Hf2TeSH2Br2 (Pm)

This crystal was derived from HfSHBr (R3m) by replacing 50% of the S by Te in an ordered pattern.

The geometry is from HSE06+D3 (VASP, 520 eV cutoff) under symmetry constraints. Single-point runs followed with G0W0@r2SCAN (VASP). Values from r2SCAN+D3(BJ) (VASP) follow a separate relaxation.

Computing times, on virtual CPUs of a shared Intel Xeon server
Method | k-points | One run
HSE06+D3 (VASP) | 2×4×2 | not given
r2SCAN+D3(BJ) (VASP) | 4×7×4 | not given
r2SCAN (GPAW) | 4×7×4 | 7.1 min on 8 CPUs
MGGAC (VASP) | 4×7×4 | not given
DD-RSH-CAM (VASP) | 2×4×2 | not given
G0W0@r2SCAN (VASP) | 3×4×2 | not given
evGW0@PBEsol (VASP) | 2×4×2 | not given
RPA@r2SCAN (VASP) | n/a | not given
G0W0+BSE (VASP) | 5×9×4 | not given
One run is the wall time to compute the 8-atom cell from scratch, at fixed geometry with those k-points, plus any analysis of its bands, orbitals and charges, which differs between methods. One run of DD-RSH-CAM (VASP) leaves out the run for its permittivity. Semilocal runs correct the energies, forces and stresses of HSE06+D3 (VASP) for a coarse k-mesh, and a single run's time leaves them out. The time of a method with +BSE in its name includes its semilocal bands and screening, but not the run whose gap it borrows. The RPA's time for a cell covers about twenty starts of its program, on the primitive cell and several k-meshes, which count as one run.

The G0W0@r2SCAN k-mesh misses a band edge, which was reached by a step of 0.30 eV along the r2SCAN+D3(BJ) bands. Spin-orbit coupling is left out of the properties listed below, though the crystal holds Te. The formation energy's elemental references include the Br2 molecule and the S8 molecule. Optical values are for the mean permittivity over polarisations, from direct transitions, broadened by 0.1 eV or more, and lack excitons, local fields and phonons. They have a k-mesh of their own (8×14×8), which can leave them a few per cent off. For G0W0@r2SCAN they come from the transitions of r2SCAN+D3(BJ), all moved by the difference between the direct gaps, which can jump by a few tenths of an eV where that gap changes its k-point or its bands. For HSE06+D3 they come from its own bands, often on a coarser mesh. The onset of absorption is not the band gap. In tests on known crystals, it was typically 23% too low in PBEsol and 8% too low in r2SCAN, but 9% too high with the hybrid HSE06. In tests on transparent crystals, the index at 589 nm was typically 11% too high in PBEsol and 6% too high in r2SCAN, and 3 or 4% off with the hybrid HSE06. HSE06+D3 (VASP): In tests on layered crystals, this functional mostly had a layer's own lattice within 1%, but put the layers 2 to 3% too far apart. The HSE06+D3 k-mesh is coarse, which can put its gap about 0.1 eV off.

Monoclinic, Pm (No. 6), with a = 6.140 Å, b = 3.565 Å, c = 7.431 Å, β = 105.7°
H 1a (0.347, 0, 0.028), 1b (0.835, 1/2, 0.018)
S 1b (0.102, 1/2, 0.799)
Te 1a (0.581, 0, 0.739)
Br 1b (0.255, 1/2, 0.280), 1a (0.760, 0, 0.275)
Hf 1a (0.008, 0, 0.009), 1b (0.500, 1/2, 0.013)

At 0 K, the machine-learned potential SevenNet-l3i5+D3(BJ) finds no imaginary vibration in a supercell of 32 atoms. The RPA's numerical error is about 5 meV per atom in a crystal with a clear gap and 15 in one without, or at times three times that, so it doesn't resolve smaller differences. In RPA@r2SCAN (VASP), at the HSE06+D3 geometry, this crystal's formation energy from the elements is −1.187 eV/atom.

Property | HSE06+D3 | G0W0@r2SCAN | r2SCAN+D3(BJ)
Band gap (eV) | 2.25 | 2.59 | 1.81
Formation energy (eV/atom) | n/a | n/a | −1.296
Volume per atom (Å³) | 19.58 | n/a | 19.51
Onset of strong absorption (10 per μm), in eV | 2.72 | 3.01 | 2.28
Reflectance at 589 nm (%) | 23.5 | 22.9 | 29.6
Refractive index at 589 nm | 2.88 | 2.83 | 3.38

In HSE06+D3 the gap is indirect. The self-consistent evGW0@PBEsol in the program VASP gives a band gap of 2.52 eV.